Relaxed structures: Mg2BrCl3

Sheets with different numbers of layers were taken from layered Mg2BrCl3, stacked as in the bulk. Each sheet stands free in vacuum, and its atoms and in-plane lattice relaxed.

A sheet of Mg2BrCl3 (C2/m), 1 layer, relaxed in PBE+D3(BJ) (Quantum ESPRESSO):
12
Lattice="7.3429 -0.002 0 -3.6697 6.3601 0 0 0 16.1484" pbc="T T F"
Br 5.655 0.99 6.475
Cl 1.983 0.982 6.718
Cl 0.141 4.175 6.718
Cl 3.827 4.174 6.718
Mg -1.688 3.111 8.074
Mg 1.984 3.11 8.074
Mg -3.522 6.291 8.074
Mg 0.149 6.291 8.074
Cl 0.14 2.047 9.43
Cl 3.827 2.046 9.43
Cl 1.984 5.239 9.43
Br -1.687 5.231 9.673

A sheet of Mg2BrCl3 (C2/m), 2 layers, relaxed in PBE+D3(BJ) (Quantum ESPRESSO):
24
Lattice="7.3393 -0.0009 0 -3.667 6.3575 0 0 0 22.1866" pbc="T T F"
Br 5.65 0.991 6.465
Cl 1.987 0.988 6.709
Cl 0.146 4.171 6.716
Cl 3.823 4.166 6.709
Mg -1.686 3.107 8.067
Mg 1.986 3.108 8.077
Mg -3.52 6.289 8.052
Mg 0.153 6.29 8.067
Cl 0.141 2.038 9.42
Cl 3.829 2.043 9.432
Cl 1.991 5.241 9.42
Br -1.692 5.233 9.64
Br 0.303 4.08 12.546
Cl 2.138 0.918 12.766
Cl 5.789 0.911 12.755
Cl 3.96 4.071 12.766
Mg -1.541 3.023 14.119
Mg 2.132 3.024 14.134
Mg -3.374 6.205 14.109
Mg 0.298 6.206 14.119
Cl 0.292 1.968 15.478
Cl -1.535 5.142 15.471
Cl 2.128 5.146 15.478
Br 3.968 1.963 15.722
